Computed properties of ZrTi2N4 (Cmcm)

The starting structure is a calculated one from the Alexandria database (agm003452749).

Structure relaxed by r2SCAN in our DFT code. Relaxed separately: PBEsol (our DFT code), the machine-learned potential MACE-MPA-0 and the hybrid HSE06 (our DFT code).

Computing times, on virtual CPUs of a shared AMD EPYC server
Method | k-points | One run
r2SCAN (our DFT code) | 11×11×3 | 90 s on 1 CPU
r2SCAN (VASP) | 11×11×3 | not given
PBEsol (our DFT code) | 11×11×3 | 63 s on 1 CPU
MS0 (VASP) | 11×11×3 | not given
r2SCAN+D3(BJ) (our DFT code) | 11×11×3 | 47 s on 1 CPU
HSE06 (our DFT code) | 10×10×3 | 59 s on 8 CPUs
HSE12s (our DFT code) | 10×10×3 | 41 s on 8 CPUs
MACE-MPA-0 | n/a | under 1 s on 1 CPU
One run is the wall time to compute the 14-atom cell from scratch, at fixed geometry with those k-points, plus any analysis of its bands, orbitals and charges, which differs between methods.

HSE06 tends to make a metal's bands too wide and its moments too large, so a GGA is often nearer to measurement. The density of states is a broadened average over interpolated bands, and can be 20% or more from the value at the Fermi level itself.

Orthorhombic, Cmcm (No. 63), with a = 2.980 Å, b = 9.778 Å, c = 9.972 Å
N 4a (0, 0, 0), 4c (0, 0.543, 1/4), 8f (0, 0.268, 0.118)
Ti 8f (0, 0.632, 0.070)
Zr 4c (0, 0.114, 3/4)

At 0 K, PBEsol finds no imaginary vibration at the zone centre.

Property | r2SCAN | PBEsol | MACE-MPA-0 | HSE06
Formation energy (eV/atom) | −1.734 | −1.640 | −1.497 | −1.626
Bulk modulus (GPa) | n/a | 267 | 254 | n/a
Density of states within 0.4 eV of E_F (states/eV per atom) | 0.07 | 0.10 | n/a | 0.03
Shear modulus (GPa) | n/a | 168 | 136 | n/a